Relaxed structures: GeH3Cl

Hydrostatic pressure was applied to GeH3Cl. The atoms and the lattice relaxed at each pressure.

GeH3Cl (Cmc21), relaxed in HSE06+D3 (VASP):
{"group": "Cmc2_1", "cell": {"a": 7.226, "b": 5.603, "c": 8.4}, "sites": [["Cl", "4a", 0, 0.3224, 0.6973], ["Ge", "4a", 0, 0.0636, 0.5008], ["H", "4a", 0, 0.1774, 0.0826], ["H", "8b", 0.1758, 0.119, 0.4096]]}

GeH3Cl (Cmc21), relaxed in rev-vdW-DF2 (VASP):
{"group": "Cmc2_1", "cell": {"a": 7.034, "b": 5.482, "c": 8.244}, "sites": [["Cl", "4a", 0, 0.3298, 0.7012], ["Ge", "4a", 0, 0.0588, 0.4988], ["H", "4a", 0, 0.1865, 0.0867], ["H", "8b", 0.1826, 0.1184, 0.4066]]}

GeH3Cl (Cmc21), relaxed in r2SCAN+D3(BJ) (VASP):
{"group": "Cmc2_1", "cell": {"a": 6.963, "b": 5.464, "c": 8.205}, "sites": [["Cl", "4a", 0, 0.3307, 0.7], ["Ge", "4a", 0, 0.0608, 0.4996], ["H", "4a", 0, 0.1834, 0.0865], ["H", "8b", 0.1825, 0.1183, 0.4069]]}

GeH3Cl (Cmc21), at 1 GPa, relaxed in HSE06+D3 (VASP):
{"group": "Cmc2_1", "cell": {"a": 6.916, "b": 5.386, "c": 8.125}, "sites": [["Cl", "4a", 0, 0.3341, 0.7016], ["Ge", "4a", 0, 0.0622, 0.4993], ["H", "4a", 0, 0.1853, 0.087], ["H", "8b", 0.1836, 0.1212, 0.406]]}

GeH3Cl (Cmc21), at 1 GPa, relaxed in rev-vdW-DF2 (VASP):
{"group": "Cmc2_1", "cell": {"a": 6.783, "b": 5.323, "c": 8.028}, "sites": [["Cl", "4a", 0, 0.3384, 0.704], ["Ge", "4a", 0, 0.0556, 0.4972], ["H", "4a", 0, 0.1933, 0.0912], ["H", "8b", 0.1894, 0.1183, 0.4037]]}

GeH3Cl (Cmc21), at 1 GPa, relaxed in r2SCAN+D3(BJ) (VASP):
{"group": "Cmc2_1", "cell": {"a": 6.727, "b": 5.313, "c": 8.029}, "sites": [["Cl", "4a", 0, 0.338, 0.7021], ["Ge", "4a", 0, 0.0574, 0.4984], ["H", "4a", 0, 0.1907, 0.0901], ["H", "8b", 0.1888, 0.1175, 0.4046]]}

GeH3Cl (Cmc21), at 2 GPa, relaxed in HSE06+D3 (VASP):
{"group": "Cmc2_1", "cell": {"a": 6.731, "b": 5.274, "c": 7.96}, "sites": [["Cl", "4a", 0, 0.3394, 0.7035], ["Ge", "4a", 0, 0.0588, 0.4982], ["H", "4a", 0, 0.191, 0.0905], ["H", "8b", 0.1886, 0.12, 0.4039]]}

GeH3Cl (Cmc21), at 2 GPa, relaxed in rev-vdW-DF2 (VASP):
{"group": "Cmc2_1", "cell": {"a": 6.626, "b": 5.226, "c": 7.895}, "sites": [["Cl", "4a", 0, 0.3421, 0.7054], ["Ge", "4a", 0, 0.0514, 0.4961], ["H", "4a", 0, 0.1992, 0.0943], ["H", "8b", 0.1939, 0.1166, 0.4021]]}

GeH3Cl (Cmc21), at 2 GPa, relaxed in r2SCAN+D3(BJ) (VASP):
{"group": "Cmc2_1", "cell": {"a": 6.597, "b": 5.223, "c": 7.884}, "sites": [["Cl", "4a", 0, 0.3435, 0.7037], ["Ge", "4a", 0, 0.0558, 0.4975], ["H", "4a", 0, 0.194, 0.0933], ["H", "8b", 0.1925, 0.1175, 0.4027]]}

GeH3Cl (Cmc21), at 3 GPa, relaxed in HSE06+D3 (VASP):
{"group": "Cmc2_1", "cell": {"a": 6.6, "b": 5.194, "c": 7.835}, "sites": [["Cl", "4a", 0, 0.3425, 0.7048], ["Ge", "4a", 0, 0.0552, 0.4972], ["H", "4a", 0, 0.1959, 0.0934], ["H", "8b", 0.1923, 0.1183, 0.4023]]}

GeH3Cl (Cmc21), at 3 GPa, relaxed in rev-vdW-DF2 (VASP):
{"group": "Cmc2_1", "cell": {"a": 6.528, "b": 5.153, "c": 7.785}, "sites": [["Cl", "4a", 0, 0.3459, 0.707], ["Ge", "4a", 0, 0.0499, 0.4951], ["H", "4a", 0, 0.202, 0.0966], ["H", "8b", 0.1968, 0.1171, 0.4006]]}

GeH3Cl (Cmc21), at 3 GPa, relaxed in r2SCAN+D3(BJ) (VASP):
{"group": "Cmc2_1", "cell": {"a": 6.485, "b": 5.154, "c": 7.792}, "sites": [["Cl", "4a", 0, 0.3451, 0.7046], ["Ge", "4a", 0, 0.0517, 0.4965], ["H", "4a", 0, 0.1989, 0.0955], ["H", "8b", 0.1958, 0.1157, 0.4017]]}

GeH3Cl (Cmc21), at 4 GPa, relaxed in HSE06+D3 (VASP):
{"group": "Cmc2_1", "cell": {"a": 6.497, "b": 5.131, "c": 7.746}, "sites": [["Cl", "4a", 0, 0.3446, 0.7058], ["Ge", "4a", 0, 0.0525, 0.4964], ["H", "4a", 0, 0.1998, 0.0953], ["H", "8b", 0.1953, 0.1174, 0.4012]]}

GeH3Cl (Cmc21), at 4 GPa, relaxed in rev-vdW-DF2 (VASP):
{"group": "Cmc2_1", "cell": {"a": 6.452, "b": 5.092, "c": 7.695}, "sites": [["Cl", "4a", 0, 0.3486, 0.7084], ["Ge", "4a", 0, 0.0483, 0.494], ["H", "4a", 0, 0.2044, 0.0985], ["H", "8b", 0.199, 0.1179, 0.3995]]}

GeH3Cl (Cmc21), at 4 GPa, relaxed in r2SCAN+D3(BJ) (VASP):
{"group": "Cmc2_1", "cell": {"a": 6.408, "b": 5.091, "c": 7.718}, "sites": [["Cl", "4a", 0, 0.3484, 0.706], ["Ge", "4a", 0, 0.0516, 0.4958], ["H", "4a", 0, 0.2008, 0.0967], ["H", "8b", 0.198, 0.1174, 0.4007]]}
